Relaxed structures from a DFT study of C on Ga's site in Ga2O3 (R-3c)

They can include metastable forms and reference structures, such as a clean host or a free molecule. Learned potentials proposed many of the starting structures, and made any amorphous part.

A periodic cell (CGa31O48, net moment 1 μB), relaxed in DD-RSH-CAM:
80
Lattice="-4.9855 -8.6352 0 -9.971 0 0 -4.9855 -2.8784 -8.9624" pbc="T T T"
Ga -10.004 -8.652 -8.705
Ga -12.459 -4.281 -8.705
Ga -7.444 -4.34 -8.704
Ga -14.955 -8.635 -8.642
C -4.983 -2.878 -8.136
O -9.252 -10.363 -7.885
O -14.314 -4.077 -7.885
O -6.338 -2.835 -7.882
O -13.899 -10.088 -7.845
O -16.737 -8.819 -7.844
O -11.714 -8.778 -7.836
O -9.23 -7.104 -7.835
O -14.224 -6.995 -7.843
O -6.478 -5.76 -7.838
O -11.506 -5.725 -7.836
O -9.17 -4.44 -7.835
O -11.714 -2.732 -7.838
Ga -12.488 -7.169 -6.997
Ga -7.488 -7.234 -6.998
Ga -9.931 -2.87 -6.998
Ga -17.487 -10.191 -6.358
Ga -12.343 -10.054 -6.36
Ga -9.969 -5.759 -6.421
Ga -15.032 -5.668 -6.361
O -15.684 -10.218 -5.606
O -8.253 -8.56 -5.635
O -13.222 -8.482 -5.606
O -15.958 -7.215 -5.605
O -10.969 -7.17 -5.594
O -8.246 -5.921 -5.595
O -13.25 -5.849 -5.633
O -10.692 -4.189 -5.596
O -8.404 -2.871 -5.633
O -10.774 -10.112 -5.424
O -5.796 -4.281 -5.424
O -13.337 -2.886 -5.425
Ga -14.954 -8.637 -4.782
Ga -9.971 -8.608 -4.739
Ga -12.434 -4.332 -4.738
Ga -7.5 -4.336 -4.739
Ga -4.984 -2.881 -4.37
Ga -12.477 -7.196 -4.186
Ga -7.468 -7.211 -4.186
Ga -9.96 -2.866 -4.186
O -6.493 -8.655 -3.367
O -14.215 -7.316 -3.366
O -9.194 -7.32 -3.351
O -9 -4.306 -3.352
O -9.197 -1.297 -3.367
O -11.479 -8.576 -3.31
O -6.771 -5.656 -3.309
O -11.71 -5.643 -3.349
O -3.996 -4.335 -3.304
O -11.653 -3.037 -3.309
O -6.736 -3.004 -3.304
O -4.215 -1.298 -3.305
Ga -5.021 -5.744 -2.571
Ga -2.483 -1.48 -2.57
Ga -7.445 -1.413 -2.571
Ga -9.968 -5.757 -2.532
Ga -9.925 -8.667 -1.944
Ga -14.955 -8.636 -1.938
Ga -12.509 -4.342 -1.943
Ga -7.471 -4.266 -1.945
O -13.173 -8.744 -1.165
O -5.784 -7.044 -1.164
O -10.951 -1.49 -1.162
O -8.186 -8.753 -1.059
O -10.662 -7.083 -1.105
O -13.453 -5.806 -1.056
O -8.478 -5.696 -1.105
O -10.767 -4.498 -1.105
O -5.75 -4.446 -1.094
O -3.245 -2.764 -1.094
O -8.268 -2.719 -1.059
O -5.955 -1.433 -1.093
Ga -12.384 -7.209 -0.342
Ga -7.506 -7.125 -0.343
Ga -10.017 -2.94 -0.341
Ga -4.983 -2.88 -0.288

A periodic cell (CGa31O48, charge -1), relaxed in DD-RSH-CAM:
80
Lattice="-4.9855 -8.6352 0 -9.971 0 0 -4.9855 -2.8784 -8.9624" pbc="T T T"
Ga -12.269 -4.289 -8.806
Ga -9.967 -8.689 -8.642
Ga -14.944 -8.617 -8.641
Ga -7.481 -4.305 -8.636
O -8.813 -9.968 -7.923
O -11.66 -2.768 -7.858
O -6.946 -2.706 -7.916
O -14.033 -10.019 -7.827
O -16.632 -8.698 -7.834
O -11.693 -8.748 -7.817
O -9.217 -7.066 -7.844
O -14.216 -6.958 -7.831
O -11.5 -5.746 -7.845
O -6.442 -5.732 -7.804
O -9.234 -4.462 -7.833
O -14.14 -4.108 -7.823
C -4.698 -3.218 -7.296
Ga -12.472 -7.198 -7.005
Ga -7.5 -7.221 -7.004
Ga -9.944 -2.844 -7.003
Ga -12.333 -10.158 -6.459
Ga -17.524 -10.116 -6.436
Ga -9.973 -5.745 -6.426
Ga -15.057 -5.835 -6.265
O -15.737 -10.227 -5.594
O -13.222 -8.507 -5.606
O -8.251 -8.513 -5.597
O -10.967 -7.171 -5.599
O -13.259 -5.865 -5.631
O -8.239 -5.91 -5.598
O -10.718 -4.206 -5.576
O -8.466 -2.891 -5.584
O -15.971 -7.274 -5.547
O -13.324 -2.875 -5.465
O -10.809 -10.135 -5.421
O -5.788 -4.344 -5.424
Ga -14.942 -8.698 -4.772
Ga -9.985 -8.624 -4.767
Ga -12.448 -4.337 -4.749
Ga -7.511 -4.344 -4.724
Ga -4.983 -2.885 -4.39
Ga -12.486 -7.213 -4.199
Ga -7.477 -7.236 -4.158
Ga -9.984 -2.898 -4.198
O -14.212 -7.333 -3.363
O -9.223 -7.319 -3.37
O -11.715 -5.642 -3.387
O -9.218 -1.325 -3.36
O -4.24 -1.315 -3.358
O -6.488 -8.669 -3.333
O -11.501 -8.595 -3.318
O -6.76 -5.686 -3.283
O -9.01 -4.331 -3.333
O -4.006 -4.312 -3.348
O -11.665 -3.01 -3.283
O -6.753 -3.041 -3.317
Ga -7.468 -1.442 -2.617
Ga -9.988 -5.777 -2.525
Ga -4.99 -5.749 -2.528
Ga -2.527 -1.448 -2.542
Ga -9.964 -8.649 -1.983
Ga -12.497 -4.315 -1.985
Ga -14.949 -8.641 -1.925
Ga -7.467 -4.313 -1.923
O -8.25 -8.777 -1.181
O -13.439 -5.742 -1.171
O -5.911 -1.49 -1.158
O -13.175 -8.782 -1.143
O -10.722 -7.078 -1.137
O -5.728 -7.082 -1.099
O -8.464 -5.742 -1.079
O -10.753 -4.495 -1.139
O -5.74 -4.462 -1.094
O -3.211 -2.755 -1.083
O -8.257 -2.737 -1.053
O -10.906 -1.446 -1.054
Ga -10.028 -2.974 -0.369
Ga -12.448 -7.152 -0.308
Ga -7.502 -7.227 -0.285
Ga -4.935 -2.928 -0.287

A periodic cell (CGa31O48, net moment 1 μB), relaxed in DD-RSH-CAM:
80
Lattice="-4.9855 -8.6352 0 -9.971 0 0 -4.9855 -2.8784 -8.9624" pbc="T T T"
Ga -10.042 -8.622 -8.727
Ga -7.453 -4.39 -8.727
Ga -12.413 -4.264 -8.728
Ga -14.954 -8.634 -8.623
O -9.322 -10.407 -7.861
O -14.314 -3.991 -7.857
O -13.89 -10.092 -7.839
O -16.742 -8.828 -7.834
O -11.724 -8.776 -7.831
O -9.244 -7.106 -7.839
O -14.229 -6.983 -7.833
O -6.477 -5.77 -7.834
O -11.503 -5.714 -7.842
O -9.163 -4.451 -7.84
O -6.262 -2.877 -7.834
C -4.981 -2.88 -7.834
O -11.71 -2.725 -7.832
Ga -7.509 -7.242 -7.007
Ga -12.484 -7.147 -7.006
Ga -9.915 -2.885 -7.008
Ga -9.969 -5.758 -6.416
Ga -17.422 -10.171 -6.325
Ga -12.389 -10.006 -6.329
Ga -15.05 -5.735 -6.327
O -15.656 -10.219 -5.6
O -8.258 -8.564 -5.641
O -13.236 -8.459 -5.598
O -15.97 -7.238 -5.596
O -10.971 -7.169 -5.595
O -8.243 -5.922 -5.599
O -13.253 -5.842 -5.64
O -10.693 -4.185 -5.598
O -8.394 -2.871 -5.641
O -10.791 -10.121 -5.434
O -5.779 -4.292 -5.434
O -13.336 -2.866 -5.435
Ga -14.955 -8.638 -4.769
Ga -9.975 -8.614 -4.747
Ga -12.439 -4.326 -4.747
Ga -7.493 -4.336 -4.749
Ga -4.983 -2.88 -4.364
Ga -12.47 -7.19 -4.185
Ga -7.477 -7.207 -4.184
Ga -9.959 -2.874 -4.185
O -6.498 -8.66 -3.372
O -14.214 -7.311 -3.367
O -9.195 -7.322 -3.352
O -11.713 -5.64 -3.35
O -8.998 -4.305 -3.355
O -9.192 -1.299 -3.368
O -11.486 -8.577 -3.31
O -6.77 -5.659 -3.307
O -3.997 -4.332 -3.311
O -11.651 -3.032 -3.308
O -6.731 -3.007 -3.311
O -4.221 -1.299 -3.312
Ga -5.023 -5.744 -2.577
Ga -2.485 -1.48 -2.577
Ga -7.443 -1.414 -2.577
Ga -9.968 -5.757 -2.536
Ga -9.916 -8.667 -1.955
Ga -14.954 -8.636 -1.986
Ga -12.515 -4.351 -1.953
Ga -7.476 -4.256 -1.955
O -8.173 -8.763 -1.053
O -13.198 -8.732 -1.135
O -10.646 -7.085 -1.109
O -5.782 -7.075 -1.134
O -8.482 -5.678 -1.107
O -10.776 -4.511 -1.111
O -5.753 -4.445 -1.106
O -3.247 -2.77 -1.105
O -10.925 -1.471 -1.13
O -5.95 -1.431 -1.104
O -13.464 -5.814 -1.044
O -8.267 -2.702 -1.05
Ga -12.356 -7.2 -0.361
Ga -7.53 -7.107 -0.365
Ga -10.022 -2.969 -0.362
Ga -4.984 -2.881 -0.285
